Relaxed structures: SnGeO4

In SnGeO4, one Sn atom in 6 (site 2 of 2) was replaced by Sb, Pb or Bi. All runs used one cell of 36 atoms, in which the atoms and the lattice relaxed.

SnGeO4 (Pmmm), relaxed in r2SCAN+SOC:
{"group": "Pmmm", "cell": {"a": 3.043, "b": 6.491, "c": 6.537}, "sites": [["Ge", "1a", 0, 0, 0], ["Ge", "1d", 0.5, 0, 0.5], ["O", "2o", 0.5, 0.1819, 0], ["O", "2p", 0.5, 0.2909, 0.5], ["O", "2q", 0, 0, 0.3077], ["O", "2r", 0, 0.5, 0.1965], ["Sn", "1f", 0.5, 0.5, 0], ["Sn", "1g", 0, 0.5, 0.5]]}

Sb substituting for Sn (site 2 of 2) in SnGeO4 (Pmmm), 1 in 6, relaxed in r2SCAN:
{"group": "Pmmm", "cell": {"a": 6.526, "b": 6.564, "c": 9.174}, "sites": [["Ge", "1a", 0, 0, 0], ["Ge", "1g", 0, 0.5, 0.5], ["Ge", "2q", 0, 0, 0.333], ["Ge", "2r", 0, 0.5, 0.1654], ["O", "2j", 0.1825, 0, 0.5], ["O", "2l", 0.2908, 0.5, 0.5], ["O", "2m", 0, 0.3093, 0], ["O", "2o", 0.5, 0.2009, 0], ["O", "4u", 0, 0.3094, 0.3309], ["O", "4v", 0.5, 0.1974, 0.333], ["O", "4w", 0.1833, 0, 0.165], ["O", "4x", 0.2975, 0.5, 0.1617], ["Sb", "1f", 0.5, 0.5, 0], ["Sn", "1d", 0.5, 0, 0.5], ["Sn", "2s", 0.5, 0, 0.1677], ["Sn", "2t", 0.5, 0.5, 0.3349]]}

Sb substituting for Sn (site 2 of 2) in SnGeO4 (Pmmm), 1 in 6, relaxed in PBEsol:
{"group": "Pmmm", "cell": {"a": 6.546, "b": 6.583, "c": 9.211}, "sites": [["Ge", "1a", 0, 0, 0], ["Ge", "1g", 0, 0.5, 0.5], ["Ge", "2q", 0, 0, 0.3331], ["Ge", "2r", 0, 0.5, 0.1654], ["O", "2j", 0.1824, 0, 0.5], ["O", "2l", 0.2914, 0.5, 0.5], ["O", "2m", 0, 0.3096, 0], ["O", "2o", 0.5, 0.2002, 0], ["O", "4u", 0, 0.3097, 0.331], ["O", "4v", 0.5, 0.1971, 0.3331], ["O", "4w", 0.1831, 0, 0.1652], ["O", "4x", 0.2977, 0.5, 0.162], ["Sb", "1f", 0.5, 0.5, 0], ["Sn", "1d", 0.5, 0, 0.5], ["Sn", "2s", 0.5, 0, 0.1678], ["Sn", "2t", 0.5, 0.5, 0.3349]]}

Sb substituting for Sn (site 2 of 2) in SnGeO4 (Pmmm), 1 in 6, relaxed in r2SCAN+SOC:
{"group": "Pmmm", "cell": {"a": 6.525, "b": 6.564, "c": 9.174}, "sites": [["Ge", "1a", 0, 0, 0], ["Ge", "1g", 0, 0.5, 0.5], ["Ge", "2q", 0, 0, 0.333], ["Ge", "2r", 0, 0.5, 0.1654], ["O", "2j", 0.1825, 0, 0.5], ["O", "2l", 0.2908, 0.5, 0.5], ["O", "2m", 0, 0.3093, 0], ["O", "2o", 0.5, 0.2009, 0], ["O", "4u", 0, 0.3094, 0.3309], ["O", "4v", 0.5, 0.1974, 0.333], ["O", "4w", 0.1833, 0, 0.165], ["O", "4x", 0.2975, 0.5, 0.1617], ["Sb", "1f", 0.5, 0.5, 0], ["Sn", "1d", 0.5, 0, 0.5], ["Sn", "2s", 0.5, 0, 0.1677], ["Sn", "2t", 0.5, 0.5, 0.3349]]}

Pb substituting for Sn (site 2 of 2) in SnGeO4 (Pmmm), 1 in 6, relaxed in r2SCAN:
{"group": "Pmmm", "cell": {"a": 6.517, "b": 6.57, "c": 9.179}, "sites": [["Ge", "1a", 0, 0, 0], ["Ge", "1g", 0, 0.5, 0.5], ["Ge", "2q", 0, 0, 0.3339], ["Ge", "2r", 0, 0.5, 0.1687], ["O", "2j", 0.1821, 0, 0.5], ["O", "2l", 0.2911, 0.5, 0.5], ["O", "2m", 0, 0.3088, 0], ["O", "2o", 0.5, 0.1891, 0], ["O", "4u", 0, 0.3072, 0.335], ["O", "4v", 0.5, 0.1965, 0.334], ["O", "4w", 0.1816, 0, 0.1673], ["O", "4x", 0.2861, 0.5, 0.1742], ["Pb", "1f", 0.5, 0.5, 0], ["Sn", "1d", 0.5, 0, 0.5], ["Sn", "2s", 0.5, 0, 0.1687], ["Sn", "2t", 0.5, 0.5, 0.3356]]}

Pb substituting for Sn (site 2 of 2) in SnGeO4 (Pmmm), 1 in 6, relaxed in PBEsol:
{"group": "Pmmm", "cell": {"a": 6.538, "b": 6.59, "c": 9.217}, "sites": [["Ge", "1a", 0, 0, 0], ["Ge", "1g", 0, 0.5, 0.5], ["Ge", "2q", 0, 0, 0.3339], ["Ge", "2r", 0, 0.5, 0.1686], ["O", "2j", 0.182, 0, 0.5], ["O", "2l", 0.2918, 0.5, 0.5], ["O", "2m", 0, 0.3093, 0], ["O", "2o", 0.5, 0.1887, 0], ["O", "4u", 0, 0.3077, 0.335], ["O", "4v", 0.5, 0.1962, 0.334], ["O", "4w", 0.1815, 0, 0.1673], ["O", "4x", 0.2869, 0.5, 0.1742], ["Pb", "1f", 0.5, 0.5, 0], ["Sn", "1d", 0.5, 0, 0.5], ["Sn", "2s", 0.5, 0, 0.1687], ["Sn", "2t", 0.5, 0.5, 0.3356]]}

Pb substituting for Sn (site 2 of 2) in SnGeO4 (Pmmm), 1 in 6, relaxed in r2SCAN+SOC:
{"group": "Pmmm", "cell": {"a": 6.516, "b": 6.568, "c": 9.178}, "sites": [["Ge", "1a", 0, 0, 0], ["Ge", "1g", 0, 0.5, 0.5], ["Ge", "2q", 0, 0, 0.3339], ["Ge", "2r", 0, 0.5, 0.1686], ["O", "2j", 0.1821, 0, 0.5], ["O", "2l", 0.2911, 0.5, 0.5], ["O", "2m", 0, 0.3088, 0], ["O", "2o", 0.5, 0.1892, 0], ["O", "4u", 0, 0.3072, 0.335], ["O", "4v", 0.5, 0.1965, 0.334], ["O", "4w", 0.1816, 0, 0.1673], ["O", "4x", 0.2862, 0.5, 0.1742], ["Pb", "1f", 0.5, 0.5, 0], ["Sn", "1d", 0.5, 0, 0.5], ["Sn", "2s", 0.5, 0, 0.1687], ["Sn", "2t", 0.5, 0.5, 0.3355]]}

Bi substituting for Sn (site 2 of 2) in SnGeO4 (Pmmm), 1 in 6, relaxed in r2SCAN:
{"group": "Pmmm", "cell": {"a": 6.539, "b": 6.596, "c": 9.216}, "sites": [["Bi", "1f", 0.5, 0.5, 0], ["Ge", "1a", 0, 0, 0], ["Ge", "1g", 0, 0.5, 0.5], ["Ge", "2q", 0, 0, 0.3344], ["Ge", "2r", 0, 0.5, 0.17], ["O", "2j", 0.1824, 0, 0.5], ["O", "2l", 0.2912, 0.5, 0.5], ["O", "2m", 0, 0.3093, 0], ["O", "2o", 0.5, 0.1863, 0], ["O", "4u", 0, 0.307, 0.3359], ["O", "4v", 0.5, 0.1967, 0.3343], ["O", "4w", 0.1817, 0, 0.1676], ["O", "4x", 0.2846, 0.5, 0.1764], ["Sn", "1d", 0.5, 0, 0.5], ["Sn", "2s", 0.5, 0, 0.17], ["Sn", "2t", 0.5, 0.5, 0.337]]}

Bi substituting for Sn (site 2 of 2) in SnGeO4 (Pmmm), 1 in 6, relaxed in PBEsol:
{"group": "Pmmm", "cell": {"a": 6.561, "b": 6.615, "c": 9.252}, "sites": [["Bi", "1f", 0.5, 0.5, 0], ["Ge", "1a", 0, 0, 0], ["Ge", "1g", 0, 0.5, 0.5], ["Ge", "2q", 0, 0, 0.3343], ["Ge", "2r", 0, 0.5, 0.1697], ["O", "2j", 0.1822, 0, 0.5], ["O", "2l", 0.2918, 0.5, 0.5], ["O", "2m", 0, 0.3099, 0], ["O", "2o", 0.5, 0.1866, 0], ["O", "4u", 0, 0.3077, 0.3355], ["O", "4v", 0.5, 0.1964, 0.3343], ["O", "4w", 0.1816, 0, 0.1675], ["O", "4x", 0.286, 0.5, 0.1756], ["Sn", "1d", 0.5, 0, 0.5], ["Sn", "2s", 0.5, 0, 0.17], ["Sn", "2t", 0.5, 0.5, 0.337]]}

Bi substituting for Sn (site 2 of 2) in SnGeO4 (Pmmm), 1 in 6, relaxed in r2SCAN+SOC:
{"group": "Pmmm", "cell": {"a": 6.539, "b": 6.595, "c": 9.214}, "sites": [["Bi", "1f", 0.5, 0.5, 0], ["Ge", "1a", 0, 0, 0], ["Ge", "1g", 0, 0.5, 0.5], ["Ge", "2q", 0, 0, 0.3344], ["Ge", "2r", 0, 0.5, 0.1699], ["O", "2j", 0.1824, 0, 0.5], ["O", "2l", 0.2913, 0.5, 0.5], ["O", "2m", 0, 0.3093, 0], ["O", "2o", 0.5, 0.1863, 0], ["O", "4u", 0, 0.3071, 0.3358], ["O", "4v", 0.5, 0.1967, 0.3343], ["O", "4w", 0.1817, 0, 0.1676], ["O", "4x", 0.2847, 0.5, 0.1764], ["Sn", "1d", 0.5, 0, 0.5], ["Sn", "2s", 0.5, 0, 0.17], ["Sn", "2t", 0.5, 0.5, 0.337]]}
